Relaxed structures: HfZrTi2N2

Biaxial strain was applied to HfZrTi2N2 in the (010) plane. Positive strain is tensile. Indices refer to the conventional cell of the ordered crystal (P21). The atoms and the rest of the lattice relaxed, so that the only stress is the imposed one.

HfZrTi2N2 (P21), relaxed in PBE (VASP):
{"group": "P2_1", "cell": {"a": 5.215, "b": 5.146, "c": 6.327, "beta": 90.01}, "sites": [["Hf", "2a", 0.4414, 0.7837, 0.8753], ["N", "2a", 0.2248, 0.0025, 0.6276], ["N", "2a", 0.2299, 0.0068, 0.1225], ["Ti", "2a", 0.0576, 0.2143, 0.8755], ["Ti", "2a", 0.0583, 0.2099, 0.3745], ["Zr", "2a", 0.4433, 0.7828, 0.3747]]}

HfZrTi2N2 (P21), -1.2% biaxial strain in the (010) plane, relaxed in PBE (VASP):
{"group": "P2_1", "cell": {"a": 5.152, "b": 5.228, "c": 6.252, "beta": 90.01}, "sites": [["Hf", "2a", 0.4556, 0.2984, 0.3752], ["N", "2a", 0.2248, 0.502, 0.1275], ["N", "2a", 0.2296, 0.5065, 0.6225], ["Ti", "2a", 0.0418, 0.6994, 0.3753], ["Ti", "2a", 0.0441, 0.6968, 0.8747], ["Zr", "2a", 0.457, 0.297, 0.8748]]}

HfZrTi2N2 (P21), -2.4% biaxial strain in the (010) plane, relaxed in PBE (VASP):
{"group": "P2_1", "cell": {"a": 5.09, "b": 5.312, "c": 6.176, "beta": 90.01}, "sites": [["Hf", "2a", 0.4691, 0.3128, 0.3752], ["N", "2a", 0.2246, 0.5019, 0.1274], ["N", "2a", 0.2292, 0.5063, 0.6226], ["Ti", "2a", 0.0268, 0.6843, 0.3754], ["Ti", "2a", 0.031, 0.6838, 0.8746], ["Zr", "2a", 0.47, 0.311, 0.8748]]}

HfZrTi2N2 (P21), -3.6% biaxial strain in the (010) plane, relaxed in PBE (VASP):
{"group": "P2_1", "cell": {"a": 5.027, "b": 5.383, "c": 6.1, "beta": 90.01}, "sites": [["Hf", "2a", 0.4768, 0.3206, 0.3753], ["N", "2a", 0.2246, 0.5021, 0.1273], ["N", "2a", 0.2292, 0.5063, 0.6227], ["Ti", "2a", 0.0176, 0.6758, 0.3755], ["Ti", "2a", 0.0226, 0.6764, 0.8744], ["Zr", "2a", 0.4777, 0.3187, 0.8748]]}

HfZrTi2N2 (P21), -3.6% biaxial strain in the (010) plane, other dimensions held, relaxed in PBE (VASP):
{"group": "P2_1", "cell": {"a": 5.027, "b": 5.146, "c": 6.1, "beta": 90.01}, "sites": [["Hf", "2a", 0.4667, 0.3074, 0.3751], ["N", "2a", 0.2232, 0.502, 0.1274], ["N", "2a", 0.2279, 0.5064, 0.6227], ["Ti", "2a", 0.0291, 0.6899, 0.3753], ["Ti", "2a", 0.0329, 0.6884, 0.8747], ["Zr", "2a", 0.4677, 0.3058, 0.8749]]}
